Relaxed structures: CsKMgPb

In CsKMgPb, one K atom in 8 was replaced by Na or Ba. All runs used one cell of 32 atoms, in which the atoms and the lattice relaxed.

CsKMgPb (Ama2), relaxed in HISS (our DFT code):
{"group": "Ama2", "cell": {"a": 6.788, "b": 9.118, "c": 11.672}, "sites": [["Cs", "4b", 0.25, 0.3645, 0.4968], ["K", "4b", 0.25, 0.362, 0.1572], ["Mg", "4a", 0, 0, 0.3261], ["Pb", "4b", 0.25, 0.2521, 0.8353]]}

CsKMgPb (Ama2), relaxed in HSE06 (VASP):
{"group": "Ama2", "cell": {"a": 6.796, "b": 9.091, "c": 11.654}, "sites": [["Cs", "4b", 0.25, 0.3616, 0.498], ["K", "4b", 0.25, 0.3606, 0.156], ["Mg", "4a", 0, 0, 0.3254], ["Pb", "4b", 0.25, 0.2499, 0.8359]]}

Na substituting for K in CsKMgPb (Ama2), 1 in 8, relaxed in r2SCAN (our DFT code):
32
Lattice="-6.7589 9.1121 0.0798 6.7589 9.1121 0.0798 0 -0.1025 -11.6062" pbc="T T T"
K 1.69 3.246 -9.724
K -1.704 5.742 -9.717
K 1.69 12.312 -9.655
K -1.676 14.854 -9.637
Mg -0.007 9.04 -7.769
Mg 3.387 9.04 -7.769
Pb -1.688 2.206 -7.706
Pb 1.69 6.77 -7.703
Mg -3.376 9.046 -7.686
Mg 6.756 9.046 -7.686
Pb -1.691 11.318 -7.627
Pb -5.069 6.772 -7.522
Cs 1.69 3.245 -5.795
Cs -1.664 5.697 -5.765
Cs 1.69 12.301 -5.694
Cs -1.715 14.809 -5.685
Na -5.069 7.338 -4.079
K 1.69 7.895 -3.958
K -1.887 10.216 -3.866
K 5.266 10.216 -3.866
Mg -0.039 4.639 -1.993
Mg 3.418 4.639 -1.993
Pb -1.774 6.89 -1.896
Mg 0.033 13.689 -1.918
Mg 3.347 13.689 -1.918
Pb 1.69 2.412 -1.839
Pb 1.69 11.391 -1.802
Pb -1.605 16.002 -1.816
Cs 1.69 7.867 -0.013
Cs -5.069 7.964 0.015
Cs -1.685 10.399 0.065
Cs 5.065 10.399 0.065

Na substituting for K in CsKMgPb (Ama2), 1 in 8, relaxed in PBEsol (our DFT code):
32
Lattice="-6.6811 8.9746 0.0457 6.6811 8.9746 0.0457 0 -0.0591 -11.4279" pbc="T T T"
K 1.67 3.224 -9.613
K -1.681 5.69 -9.601
K 1.67 12.173 -9.56
K -1.66 14.665 -9.556
Mg -0.005 -0.03 -7.665
Mg -0.004 8.937 -7.692
Mg 3.345 8.937 -7.692
Pb -1.674 2.265 -7.591
Pb 1.67 6.64 -7.59
Mg -3.336 8.944 -7.62
Pb -1.667 11.24 -7.545
Pb 1.67 15.626 -7.379
Cs 1.67 3.199 -5.71
Cs -1.654 5.677 -5.678
Cs 1.67 12.134 -5.628
Cs -1.686 14.652 -5.633
Na -5.011 7.35 -4.011
K 1.67 7.788 -3.926
K -1.839 10.093 -3.872
K 5.179 10.093 -3.872
Mg -0.028 4.542 -1.999
Mg 3.368 4.542 -1.999
Mg 0.027 13.476 -1.951
Mg 3.314 13.476 -1.951
Pb -1.734 6.826 -1.872
Pb 5.075 6.826 -1.872
Pb 1.67 2.271 -1.841
Pb 1.67 11.159 -1.806
Cs 1.67 7.718 -0.013
Cs -5.011 7.795 0.008
Cs -1.664 10.258 0.039
Cs 5.005 10.258 0.039

Na substituting for K in CsKMgPb (Ama2), 1 in 8, relaxed in HISS (our DFT code):
32
Lattice="-6.7532 9.1693 0.1049 6.7532 9.1693 0.1049 0 -0.1354 -11.5846" pbc="T T T"
K 1.688 3.237 -9.71
K -1.701 5.751 -9.694
K 1.688 12.347 -9.611
K -1.676 14.92 -9.589
Mg 0 -0.09 -7.734
Pb 1.688 6.815 -7.661
Mg -0.008 9.078 -7.721
Mg 3.384 9.078 -7.721
Mg -3.376 9.08 -7.629
Pb -1.694 11.346 -7.559
Pb 5.07 11.346 -7.559
Pb -5.065 6.807 -7.484
Cs 1.688 3.268 -5.793
Cs -1.662 5.703 -5.745
Cs 1.688 12.362 -5.654
Cs -1.714 14.872 -5.64
Na -5.065 7.312 -4.087
K 1.688 7.94 -3.95
K -1.901 10.257 -3.833
K 5.278 10.257 -3.833
Mg -3.407 4.601 -1.966
Mg -0.035 4.684 -1.966
Mg 3.412 4.684 -1.966
Pb -1.782 6.917 -1.865
Mg 0.03 13.77 -1.861
Pb 1.688 2.463 -1.817
Pb -1.595 16.086 -1.761
Pb 1.688 11.483 -1.737
Cs 1.688 7.93 -0.013
Cs -5.065 8.028 -0.004
Cs -1.689 10.462 0.09
Cs 5.065 10.462 0.09

Na substituting for K in CsKMgPb (Ama2), 1 in 8, relaxed in HSE06 (VASP):
32
Lattice="-6.7615 9.1356 0.0974 6.7615 9.1356 0.0974 0 -0.1256 -11.5709" pbc="T T T"
K 1.69 3.225 -9.708
K -1.702 5.756 -9.703
K 1.69 12.298 -9.623
K -1.678 14.892 -9.606
Mg 0 -0.083 -7.737
Pb 1.69 6.773 -7.655
Mg -0.008 9.049 -7.728
Mg 3.388 9.049 -7.728
Pb -1.686 2.195 -7.648
Mg -3.381 9.052 -7.639
Pb -1.695 11.33 -7.551
Pb -5.071 6.768 -7.484
Cs 1.69 3.229 -5.77
Cs -1.67 5.716 -5.73
Cs 1.69 12.296 -5.644
Cs -1.711 14.851 -5.632
Na -5.071 7.29 -4.077
K 1.69 7.883 -3.965
K -1.894 10.234 -3.854
K 5.275 10.234 -3.854
Mg -3.412 4.587 -1.977
Mg -0.037 4.663 -1.975
Mg 3.418 4.663 -1.975
Pb -1.779 6.913 -1.863
Mg 0.031 13.723 -1.88
Pb 1.69 2.428 -1.812
Pb -1.602 16.049 -1.765
Pb 1.69 11.423 -1.746
Cs 1.69 7.878 -0.006
Cs -5.071 7.969 0.016
Cs -1.691 10.453 0.097
Cs 5.072 10.453 0.097

Ba substituting for K in CsKMgPb (Ama2), 1 in 8, relaxed in r2SCAN (our DFT code):
32
Lattice="-6.6954 9.1459 -0.0638 6.6954 9.1459 -0.0638 0 0.0825 -11.6604" pbc="T T T"
Cs -5.022 7.999 -11.361
K 1.674 12.441 -9.957
K 1.674 3.35 -9.884
K -1.626 5.898 -9.85
K -1.721 15.044 -9.914
Mg -0.004 9.195 -7.992
Mg 3.352 9.195 -7.992
Pb -1.652 11.518 -7.977
Pb -1.695 2.372 -7.913
Pb 1.674 6.906 -7.872
Mg -3.305 9.24 -7.769
Mg 6.653 9.24 -7.769
Pb -5.022 7.006 -7.409
Cs 1.674 12.52 -5.987
Cs -1.735 14.947 -5.965
Cs 1.674 3.393 -5.947
Cs -1.613 5.801 -5.901
K 1.674 7.911 -4.072
K -1.581 10.521 -4.133
K 4.928 10.521 -4.133
Ba -5.022 7.918 -3.746
Mg -3.308 13.725 -2.17
Mg -0.04 4.579 -2.107
Pb -5.022 11.402 -2.14
Pb 1.674 11.368 -2.106
Mg 0.056 13.706 -2.132
Mg 3.292 13.706 -2.132
Pb -1.58 16.037 -2.084
Pb -1.768 6.891 -2.021
Cs -1.669 10.383 -0.175
Cs 5.017 10.383 -0.175
Cs 1.674 7.897 -0.135

Ba substituting for K in CsKMgPb (Ama2), 1 in 8, relaxed in PBEsol (our DFT code):
32
Lattice="-6.6276 9.0023 -0.0542 6.6276 9.0023 -0.0542 0 0.0703 -11.4657" pbc="T T T"
Cs -4.971 7.859 -11.178
K 1.657 12.273 -9.779
K -1.694 14.806 -9.751
K 1.657 3.285 -9.732
K -1.619 5.803 -9.696
Mg -0.004 9.043 -7.86
Mg 3.318 9.043 -7.86
Pb -1.672 2.379 -7.755
Pb -1.641 11.381 -7.809
Pb 1.657 6.732 -7.724
Mg -3.281 9.078 -7.645
Mg 6.595 9.078 -7.645
Pb -4.971 6.809 -7.307
Cs 1.657 12.278 -5.853
Cs 1.657 3.31 -5.831
Cs -1.602 5.729 -5.78
Cs -1.712 14.731 -5.834
K -1.58 10.34 -4.065
K 4.894 10.34 -4.065
K 1.657 7.778 -4.021
Ba -4.971 7.783 -3.702
Mg -0.037 4.509 -2.072
Pb -4.971 11.166 -2.092
Mg -3.277 13.511 -2.126
Mg 0.051 13.492 -2.092
Mg 3.263 13.492 -2.092
Pb -1.752 6.84 -1.971
Pb 1.657 11.142 -2.038
Pb -1.562 15.842 -2.025
Cs 1.657 7.746 -0.111
Cs -1.648 10.248 -0.135
Cs 4.962 10.248 -0.135

Ba substituting for K in CsKMgPb (Ama2), 1 in 8, relaxed in HSE06 (VASP):
32
Lattice="-6.7155 9.1873 -0.0602 6.7155 9.1873 -0.0602 0 0.0784 -11.6471" pbc="T T T"
Cs -5.037 8.01 -11.289
K 1.679 12.466 -9.989
K 1.679 3.339 -9.919
K -1.612 5.916 -9.866
K -1.745 15.103 -9.926
Mg -0.002 9.235 -7.982
Mg 3.36 9.235 -7.982
Pb -1.654 11.557 -7.968
Pb 5.012 11.557 -7.968
Pb 1.679 6.943 -7.836
Mg -3.315 9.286 -7.729
Mg 6.673 9.286 -7.729
Pb -5.037 7.058 -7.331
Cs 1.679 12.566 -5.982
Cs 1.679 3.389 -5.95
Cs -1.622 5.842 -5.875
Cs -1.736 15.03 -5.935
K -1.587 10.588 -4.162
K 4.944 10.588 -4.162
K 1.679 7.955 -4.093
Ba -5.037 7.961 -3.708
Mg -3.304 13.789 -2.168
Mg -0.054 4.602 -2.107
Pb 1.679 11.414 -2.099
Pb -5.037 11.477 -2.137
Mg 0.062 13.757 -2.127
Mg 3.296 13.757 -2.127
Pb -1.791 6.911 -1.981
Pb -1.567 16.098 -2.041
Cs -1.677 10.438 -0.184
Cs 5.035 10.438 -0.184
Cs 1.679 7.911 -0.128
